Relaxed structures: ScTiCo2

In ScTiCo2, a fraction x of the Ti atoms was replaced by Zr. Every composition used one cell of 16 atoms with 4 of these sites, and the atoms and the lattice relaxed.

ScTiCo2 (Fm-3m), spin-polarized, relaxed in r2SCAN (doubtful):
{"group": "Fm-3m", "cell": {"a": 6.125}, "sites": [["Co", "8c", 0.25, 0.25, 0.25], ["Sc", "4a", 0, 0, 0], ["Ti", "4b", 0, 0, 0.5]]}

Sc4ZrTi3Co8 (Pm-3m), spin-polarized, relaxed in r2SCAN (doubtful):
{"group": "Pm-3m", "cell": {"a": 6.184}, "sites": [["Co", "8g", 0.2454, 0.2454, 0.2454], ["Sc", "1a", 0, 0, 0], ["Sc", "3c", 0, 0.5, 0.5], ["Ti", "3d", 0, 0, 0.5], ["Zr", "1b", 0.5, 0.5, 0.5]]}

Sc2ZrTiCo4 (P4/mmm), spin-polarized, relaxed in PBEsol:
{"group": "P4/mmm", "cell": {"a": 4.311, "c": 6.141}, "sites": [["Co", "4i", 0, 0.5, 0.2389], ["Sc", "1a", 0, 0, 0], ["Sc", "1d", 0.5, 0.5, 0.5], ["Ti", "1c", 0.5, 0.5, 0], ["Zr", "1b", 0, 0, 0.5]]}

Sc4Zr3TiCo8 (Pm-3m), spin-polarized, relaxed in r2SCAN (doubtful):
{"group": "Pm-3m", "cell": {"a": 6.295}, "sites": [["Co", "8g", 0.2447, 0.2447, 0.2447], ["Sc", "1b", 0.5, 0.5, 0.5], ["Sc", "3d", 0, 0, 0.5], ["Ti", "1a", 0, 0, 0], ["Zr", "3c", 0, 0.5, 0.5]]}

ScZrCo2 (Fm-3m), spin-polarized, relaxed in PBEsol:
{"group": "Fm-3m", "cell": {"a": 6.23}, "sites": [["Co", "8c", 0.25, 0.25, 0.25], ["Sc", "4a", 0, 0, 0], ["Zr", "4b", 0, 0, 0.5]]}

ScZrCo2 (Fm-3m), spin-polarized, relaxed in r2SCAN:
{"group": "Fm-3m", "cell": {"a": 6.348}, "sites": [["Co", "8c", 0.25, 0.25, 0.25], ["Sc", "4a", 0, 0, 0], ["Zr", "4b", 0, 0, 0.5]]}

ScZrCo2 (Fm-3m), spin-polarized, relaxed in HSE06:
{"group": "Fm-3m", "cell": {"a": 6.43}, "sites": [["Co", "8c", 0.25, 0.25, 0.25], ["Sc", "4a", 0, 0, 0], ["Zr", "4b", 0, 0, 0.5]]}
